Computed properties of SrCdCu4O6 (Pmm2)

SrCdCu4O6 was modelled from CaCu2O3 (Pmmn) by replacing 50% of the Ca by Cd in an ordered pattern, then replacing Ca by Sr.

Method
We optimised the atoms and lattice with plane-wave r2SCAN in VASP, keeping the symmetry. For comparison we relaxed it with PBEsol (Quantum ESPRESSO) and the machine-learned potential SevenNet-0.

Computing times, on virtual CPUs of a shared Intel Xeon server
Method | k-points | One run
r2SCAN (VASP) | 8×3×9 | not given
r2SCAN (GPAW) | 8×3×9 | 6.2 min on 8 CPUs
PBEsol (Quantum ESPRESSO) | 8×3×9 | not given
rMS-RPBEl (VASP) | 8×3×9 | not given
SevenNet-0 | n/a | under 1 s on 1 CPU
PBEsol+DMFT (w2dynamics) | 10×10×4 | not given
One run is the wall time to compute the 12-atom cell from scratch, at fixed geometry with those k-points, plus any analysis of its bands, orbitals and charges, which differs between methods. DMFT's k-points and times are for primitive cells, which can have fewer atoms, and one run covers its bands and all the iterations of its loop.

The density of states is a broadened average over interpolated bands, and can be 20% or more from the value at the Fermi level itself.

Properties
Formation energy (eV/atom): r2SCAN gives −1.200, PBEsol gives −1.049, SevenNet-0 gives −1.037
Volume per atom (Å³): r2SCAN gives 12.60, PBEsol gives 12.42, SevenNet-0 gives 13.12
Bulk modulus (GPa): SevenNet-0 gives 75
Density of states within 0.4 eV of E_F (states/eV per atom): r2SCAN gives 0.29, PBEsol gives 0.29

It has no band gap in r2SCAN, and the states at the Fermi level are mainly Cu d and O p. Dynamical mean-field theory (PBEsol+DMFT in w2dynamics; U = 9.4 eV and J = 0.98 eV on Cu d; a static U of 8 eV on O p) describes the paramagnet at 600 K. Such results depend on U and J, and a gap is typically 0.6 eV off. The paramagnet is an insulator, whose states are 54% Cu d just below the gap and 80% just above. It has a gap of about 1.9 eV and unscreened d moments of up to 0.8 μB.

Stability
At 0 K, SevenNet-0 finds no imaginary vibration in a supercell of 48 atoms.

Structure
The crystal is orthorhombic (Pmm2). Its primitive cell in POSCAR format:
SrCdCu4O6
1.0
-3.9679 0 0
0 -10.7963 0
0 0 3.5306
O Cd Sr Cu
6 1 1 4
Direct
0 0.5 0.3253
0.5 0 0.8299
0 0.8437 0.5515
0.5 0.6815 0.3954
0 0.1563 0.5515
0.5 0.3185 0.3954
0 0 0.1045
0.5 0.5 0.8754
0 0.3253 0.3936
0.5 0.1559 0.592
0 0.6747 0.3936
0.5 0.8441 0.592